Relaxed structures: TiMoS4

In TiMoS4, one S atom in 16 (site 2 of 4) was replaced by P or As. All runs used one cell of 24 atoms, in which the atoms and the lattice relaxed.

TiMoS4 (R3m), relaxed in rev-vdW-DF2 (VASP):
{"group": "R3m", "cell": {"a": 3.241, "c": 35.913}, "sites": [["Mo", "3a", 0, 0, 0.5001], ["S", "3a", 0, 0, 0.1239], ["S", "3a", 0, 0, 0.2097], ["S", "3a", 0, 0, 0.6238], ["S", "3a", 0, 0, 0.7089], ["Ti", "3a", 0, 0, 0.9995]]}

P substituting for S (site 2 of 4) in TiMoS4 (R3m), 1 in 16, relaxed in r2SCAN+D3(BJ) (VASP):
{"group": "R3m", "cell": {"a": 6.519, "c": 35.345}, "sites": [["Mo", "3a", 0, 0, 0.5003], ["Mo", "9b", 0.0001, 0.5, 0.4996], ["P", "3a", 0, 0, 0.3752], ["S", "3a", 0, 0, 0.2929], ["S", "3a", 0, 0, 0.7899], ["S", "3a", 0, 0, 0.8759], ["S", "9b", 0.0021, 0.501, 0.8761], ["S", "9b", 0.1671, 0.3341, 0.7099], ["S", "9b", 0.1673, 0.3347, 0.6242], ["S", "9b", 0.1681, 0.3362, 0.1233], ["Ti", "3a", 0, 0, 0.0007], ["Ti", "9b", 0.1693, 0.3387, 0.3339]]}

P substituting for S (site 2 of 4) in TiMoS4 (R3m), 1 in 16, relaxed in rev-vdW-DF2 (VASP):
{"group": "R3m", "cell": {"a": 6.505, "c": 35.252}, "sites": [["Mo", "3a", 0, 0, 0.5002], ["Mo", "9b", 0.0001, 0.5, 0.4995], ["P", "3a", 0, 0, 0.3765], ["S", "3a", 0, 0, 0.2919], ["S", "3a", 0, 0, 0.7893], ["S", "3a", 0, 0, 0.8764], ["S", "9b", 0.002, 0.501, 0.8767], ["S", "9b", 0.167, 0.334, 0.7103], ["S", "9b", 0.1672, 0.3343, 0.6238], ["S", "9b", 0.1681, 0.3362, 0.1227], ["Ti", "3a", 0, 0, 0.0009], ["Ti", "9b", 0.1686, 0.3373, 0.3339]]}

As substituting for S (site 2 of 4) in TiMoS4 (R3m), 1 in 16, relaxed in r2SCAN+D3(BJ) (VASP) (doubtful):
{"group": "R3m", "cell": {"a": 6.502, "c": 35.782}, "sites": [["As", "3a", 0, 0, 0.6193], ["Mo", "3a", 0, 0, 0.4999], ["Mo", "9b", 0.1667, 0.3334, 0.8337], ["S", "3a", 0, 0, 0.1244], ["S", "3a", 0, 0, 0.2096], ["S", "3a", 0, 0, 0.7078], ["S", "9b", 0.0005, 0.5002, 0.6242], ["S", "9b", 0.0019, 0.5009, 0.7091], ["S", "9b", 0.0021, 0.501, 0.2095], ["S", "9b", 0.1673, 0.3347, 0.4576], ["Ti", "3a", 0, 0, 0.9989], ["Ti", "9b", 0.0034, 0.5017, 0.0006]]}

As substituting for S (site 2 of 4) in TiMoS4 (R3m), 1 in 16, relaxed in rev-vdW-DF2 (VASP):
{"group": "R3m", "cell": {"a": 6.469, "c": 36.096}, "sites": [["As", "3a", 0, 0, 0.6174], ["Mo", "3a", 0, 0, 0.4999], ["Mo", "9b", 0.1667, 0.3335, 0.8335], ["S", "3a", 0, 0, 0.1241], ["S", "3a", 0, 0, 0.2097], ["S", "3a", 0, 0, 0.7088], ["S", "9b", 0.0012, 0.5006, 0.2095], ["S", "9b", 0.0019, 0.5009, 0.7094], ["S", "9b", 0.1667, 0.3333, 0.9573], ["S", "9b", 0.167, 0.3341, 0.4573], ["Ti", "3a", 0, 0, 0.9979], ["Ti", "9b", 0.0029, 0.5014, 0.0016]]}
